Crystal record: ZrCoZn4 (Pmma)

The starting structure is a calculated one from the Alexandria database (agm003748677).

Method
Structure relaxed by r2SCAN in our DFT code. Relaxed separately: PBEsol (our DFT code), the machine-learned potential PET-OMat-S and the hybrid HSEsol (our DFT code).

Computing times, on virtual CPUs of a shared AMD EPYC server
Method | k-points | One run
r2SCAN (our DFT code) | 5×8×5 | 64 s on 2 CPUs
r2SCAN (GPAW) | 5×8×5 | not given
PBEsol (our DFT code) | 5×8×5 | 95 s on 1 CPU
rMS-RPBEl (VASP) | 5×8×5 | not given
r2SCAN+rVV10 (our DFT code) | 5×8×5 | 69 s on 1 CPU
HSEsol (our DFT code) | 5×8×5 | 61 s on 8 CPUs
HSE06 (our DFT code) | 5×8×5 | 85 s on 8 CPUs
PET-OMat-S | n/a | under 1 s on 1 CPU
One run is the wall time to compute the 12-atom cell from scratch, at fixed geometry with those k-points, plus any analysis of its bands, orbitals and charges, which differs between methods.

The properties listed below are for a state with no moment on Co. HSEsol tends to make a metal's bands too wide and its moments too large, so a GGA is often nearer to measurement. HSEsol is HSE06's screened hybrid on PBEsol in place of PBE. The density of states is a broadened average over interpolated bands, and can be 20% or more from the value at the Fermi level itself. The k-mesh alone can make changes of about 3% in the density of states, so its trend here is hardly resolved.

Structure
{"space_group": "Pmma (No. 51)", "abc_angstrom": [6.781, 4.047, 6.477], "angles": [90, 90, 90], "sites": [["Co", "2e", 0.75, 0, 0.2436], ["Zn", "2a", 0, 0, 0], ["Zn", "2f", 0.25, 0.5, 0.043], ["Zn", "4j", 0.0562, 0.5, 0.6869], ["Zr", "2e", 0.25, 0, 0.3866]]}

Stability
At 0 K, PBEsol finds no imaginary vibration at the zone centre.

Properties
Property | Method and value
Formation energy (eV/atom) | r2SCAN gives −0.186, PBEsol gives −0.215, PET-OMat-S gives −0.195
Bulk modulus (GPa) | PBEsol gives 125, PET-OMat-S gives 107
Density of states within 0.4 eV of E_F (states/eV per atom) | r2SCAN gives 0.46, PBEsol gives 0.50, HSEsol gives 0.33
Shear modulus (GPa) | PBEsol gives 49, PET-OMat-S gives 37